Relaxed structures: ZrTi6C2N5

A uniaxial stress strained ZrTi6C2N5 along [010]. Positive strain is tensile. Indices refer to the conventional cell of the ordered crystal (Cm). The atoms and the rest of the lattice relaxed, so that the only stress is the imposed one.

ZrTi6C2N5 (Cm), relaxed in PBEsol (VASP):
{"group": "Cm", "cell": {"a": 9.602, "b": 4.283, "c": 6.808, "beta": 98.23}, "sites": [["C", "2a", 0.1423, 0.5, 0.428], ["C", "2a", 0.3593, 0, 0.5639], ["N", "2a", 0.0062, 0.5, 0.0034], ["N", "2a", 0.0662, 0, 0.7142], ["N", "2a", 0.2118, 0, 0.1496], ["N", "2a", 0.2867, 0.5, 0.8599], ["N", "2a", 0.4279, 0.5, 0.2827], ["Ti", "2a", 0.0008, 0, 0.0084], ["Ti", "2a", 0.0695, 0.5, 0.704], ["Ti", "2a", 0.1448, 0, 0.4273], ["Ti", "2a", 0.2092, 0.5, 0.1504], ["Ti", "2a", 0.3583, 0.5, 0.562], ["Ti", "2a", 0.43, 0, 0.2888], ["Zr", "2a", 0.287, 0, 0.8575]]}

ZrTi6C2N5 (Cm), -1% uniaxial strain along [010], relaxed in r2SCAN (VASP):
{"group": "Cm", "cell": {"a": 9.704, "b": 4.272, "c": 6.88, "beta": 98.23}, "sites": [["C", "2a", 0.1423, 0.5, 0.4278], ["C", "2a", 0.3594, 0, 0.5646], ["N", "2a", 0.0056, 0.5, 0.0033], ["N", "2a", 0.0668, 0, 0.7151], ["N", "2a", 0.2119, 0, 0.1487], ["N", "2a", 0.2866, 0.5, 0.8607], ["N", "2a", 0.4278, 0.5, 0.2817], ["Ti", "2a", 0.001, 0, 0.0097], ["Ti", "2a", 0.0687, 0.5, 0.7015], ["Ti", "2a", 0.1466, 0, 0.4276], ["Ti", "2a", 0.2069, 0.5, 0.1509], ["Ti", "2a", 0.3583, 0.5, 0.5608], ["Ti", "2a", 0.4304, 0, 0.2905], ["Zr", "2a", 0.2877, 0, 0.8572]]}

ZrTi6C2N5 (Cm), -1% uniaxial strain along [010], relaxed in PBEsol (VASP):
{"group": "Cm", "cell": {"a": 9.622, "b": 4.241, "c": 6.82, "beta": 98.23}, "sites": [["C", "2a", 0.1422, 0.5, 0.428], ["C", "2a", 0.3593, 0, 0.564], ["N", "2a", 0.0061, 0.5, 0.0033], ["N", "2a", 0.0663, 0, 0.7143], ["N", "2a", 0.212, 0, 0.1495], ["N", "2a", 0.2867, 0.5, 0.86], ["N", "2a", 0.4279, 0.5, 0.2826], ["Ti", "2a", 0.0011, 0, 0.0089], ["Ti", "2a", 0.0691, 0.5, 0.7035], ["Ti", "2a", 0.145, 0, 0.4274], ["Ti", "2a", 0.2089, 0.5, 0.1506], ["Ti", "2a", 0.3584, 0.5, 0.5616], ["Ti", "2a", 0.4301, 0, 0.289], ["Zr", "2a", 0.287, 0, 0.8574]]}

ZrTi6C2N5 (Cm), -2% uniaxial strain along [010], relaxed in r2SCAN (VASP):
{"group": "Cm", "cell": {"a": 9.725, "b": 4.229, "c": 6.893, "beta": 98.22}, "sites": [["C", "2a", 0.1422, 0.5, 0.4279], ["C", "2a", 0.3594, 0, 0.5647], ["N", "2a", 0.0055, 0.5, 0.0032], ["N", "2a", 0.067, 0, 0.7152], ["N", "2a", 0.2121, 0, 0.1486], ["N", "2a", 0.2864, 0.5, 0.8608], ["N", "2a", 0.4277, 0.5, 0.2816], ["Ti", "2a", 0.0014, 0, 0.0102], ["Ti", "2a", 0.0683, 0.5, 0.7009], ["Ti", "2a", 0.1469, 0, 0.4277], ["Ti", "2a", 0.2066, 0.5, 0.151], ["Ti", "2a", 0.3583, 0.5, 0.5603], ["Ti", "2a", 0.4305, 0, 0.2906], ["Zr", "2a", 0.2878, 0, 0.8572]]}

ZrTi6C2N5 (Cm), -2% uniaxial strain along [010], relaxed in PBEsol (VASP):
{"group": "Cm", "cell": {"a": 9.64, "b": 4.198, "c": 6.831, "beta": 98.23}, "sites": [["C", "2a", 0.1422, 0.5, 0.4281], ["C", "2a", 0.3592, 0, 0.5641], ["N", "2a", 0.006, 0.5, 0.0032], ["N", "2a", 0.0664, 0, 0.7144], ["N", "2a", 0.2122, 0, 0.1495], ["N", "2a", 0.2866, 0.5, 0.8601], ["N", "2a", 0.4278, 0.5, 0.2824], ["Ti", "2a", 0.0014, 0, 0.0094], ["Ti", "2a", 0.0687, 0.5, 0.703], ["Ti", "2a", 0.1452, 0, 0.4275], ["Ti", "2a", 0.2086, 0.5, 0.1508], ["Ti", "2a", 0.3584, 0.5, 0.5611], ["Ti", "2a", 0.4302, 0, 0.289], ["Zr", "2a", 0.2871, 0, 0.8573]]}

ZrTi6C2N5 (Cm), -3% uniaxial strain along [010], relaxed in r2SCAN (VASP):
{"group": "Cm", "cell": {"a": 9.746, "b": 4.186, "c": 6.907, "beta": 98.22}, "sites": [["C", "2a", 0.1421, 0.5, 0.4279], ["C", "2a", 0.3594, 0, 0.5648], ["N", "2a", 0.0054, 0.5, 0.0031], ["N", "2a", 0.0671, 0, 0.7154], ["N", "2a", 0.2123, 0, 0.1485], ["N", "2a", 0.2863, 0.5, 0.8611], ["N", "2a", 0.4276, 0.5, 0.2814], ["Ti", "2a", 0.0017, 0, 0.0108], ["Ti", "2a", 0.0679, 0.5, 0.7003], ["Ti", "2a", 0.1471, 0, 0.4278], ["Ti", "2a", 0.2062, 0.5, 0.1511], ["Ti", "2a", 0.3584, 0.5, 0.5598], ["Ti", "2a", 0.4306, 0, 0.2908], ["Zr", "2a", 0.2879, 0, 0.8571]]}

ZrTi6C2N5 (Cm), -3% uniaxial strain along [010], relaxed in PBEsol (VASP):
{"group": "Cm", "cell": {"a": 9.659, "b": 4.155, "c": 6.843, "beta": 98.23}, "sites": [["C", "2a", 0.1421, 0.5, 0.4281], ["C", "2a", 0.3591, 0, 0.5642], ["N", "2a", 0.0059, 0.5, 0.0031], ["N", "2a", 0.0665, 0, 0.7146], ["N", "2a", 0.2124, 0, 0.1494], ["N", "2a", 0.2865, 0.5, 0.8603], ["N", "2a", 0.4277, 0.5, 0.2823], ["Ti", "2a", 0.0018, 0, 0.0099], ["Ti", "2a", 0.0683, 0.5, 0.7025], ["Ti", "2a", 0.1454, 0, 0.4275], ["Ti", "2a", 0.2082, 0.5, 0.1509], ["Ti", "2a", 0.3585, 0.5, 0.5607], ["Ti", "2a", 0.4303, 0, 0.2891], ["Zr", "2a", 0.2871, 0, 0.8573]]}

ZrTi6C2N5 (Cm), -3% uniaxial strain along [010], other dimensions held, relaxed in r2SCAN (VASP):
{"group": "Cm", "cell": {"a": 9.683, "b": 4.186, "c": 6.867, "beta": 98.23}, "sites": [["C", "2a", 0.1421, 0.5, 0.4279], ["C", "2a", 0.3593, 0, 0.5646], ["N", "2a", 0.0057, 0.5, 0.003], ["N", "2a", 0.0668, 0, 0.7154], ["N", "2a", 0.2124, 0, 0.1488], ["N", "2a", 0.2863, 0.5, 0.8609], ["N", "2a", 0.4276, 0.5, 0.2815], ["Ti", "2a", 0.0017, 0, 0.0099], ["Ti", "2a", 0.0682, 0.5, 0.7012], ["Ti", "2a", 0.1464, 0, 0.4278], ["Ti", "2a", 0.2071, 0.5, 0.1512], ["Ti", "2a", 0.3582, 0.5, 0.5604], ["Ti", "2a", 0.4305, 0, 0.2904], ["Zr", "2a", 0.2878, 0, 0.8571]]}

ZrTi6C2N5 (Cm), -3% uniaxial strain along [010], other dimensions held, relaxed in PBEsol (VASP):
{"group": "Cm", "cell": {"a": 9.602, "b": 4.155, "c": 6.808, "beta": 98.23}, "sites": [["C", "2a", 0.1421, 0.5, 0.4282], ["C", "2a", 0.3591, 0, 0.564], ["N", "2a", 0.0061, 0.5, 0.003], ["N", "2a", 0.0663, 0, 0.7145], ["N", "2a", 0.2124, 0, 0.1496], ["N", "2a", 0.2866, 0.5, 0.8601], ["N", "2a", 0.4278, 0.5, 0.2824], ["Ti", "2a", 0.0017, 0, 0.0091], ["Ti", "2a", 0.0686, 0.5, 0.7033], ["Ti", "2a", 0.1449, 0, 0.4276], ["Ti", "2a", 0.2089, 0.5, 0.1509], ["Ti", "2a", 0.3583, 0.5, 0.5612], ["Ti", "2a", 0.4302, 0, 0.2888], ["Zr", "2a", 0.2871, 0, 0.8573]]}
